AuCuNiSn (Ama2)

The starting structure is that of Ni3Sn (P6_3/mmc), with 1/3 of the Ni replaced by Cu and 1/3 of the Ni replaced by Au in one ordered arrangement.

How was it computed?
We optimised the atoms and lattice with plane-wave r2SCAN in VASP, keeping the symmetry. For comparison we relaxed it with PBEsol (VASP) and the machine-learned potential PET-OMat-S.

Computing times, on virtual CPUs of a shared AMD EPYC server
Method | k-points | One run
r2SCAN (VASP) | 9×8×8 | 2.7 min on 16 CPUs
PBEsol (VASP) | 9×8×8 | 1.7 min on 12 CPUs
v2-sregTM (VASP) | 9×8×8 | 2.4 min on 12 CPUs
PET-OMat-S | n/a | under 1 s on 1 CPU
One run is the wall time to compute the 8-atom cell from scratch, at fixed geometry with those k-points, plus any analysis of its bands, orbitals and charges, which differs between methods.

The properties listed below are for a state with no moment on Ni. The density of states is a broadened average over interpolated bands, and can be 20% or more from the value at the Fermi level itself.

Where are the atoms?
The crystal is orthorhombic (Ama2). Its primitive cell in POSCAR format:
AuCuNiSn
1.0
4.435 0 0
0 4.6715 2.9067
0 -4.6715 2.9067
Ni Cu Sn Au
2 2 2 2
Direct
0.25 0.1755 0.3558
0.75 0.3558 0.1755
0.25 0.6579 0.8332
0.75 0.8332 0.6579
0.25 0.6487 0.3341
0.75 0.3341 0.6487
0.75 0.8513 0.1435
0.25 0.1435 0.8513

What is known of its stability?
At 0 K, PET-OMat-S finds no imaginary vibration in a supercell of 64 atoms.

What does the calculation predict?
Property | Method and value
Formation energy (eV/atom) | r2SCAN gives −0.016, PBEsol gives −0.092, PET-OMat-S gives −0.060
Volume per atom (Å³) | r2SCAN gives 15.06, PBEsol gives 14.77, PET-OMat-S gives 15.43
Bulk modulus (GPa) | PET-OMat-S gives 122
Density of states at E_F (states/eV per atom) | r2SCAN gives 0.44, PBEsol gives 0.46

It has no band gap in r2SCAN.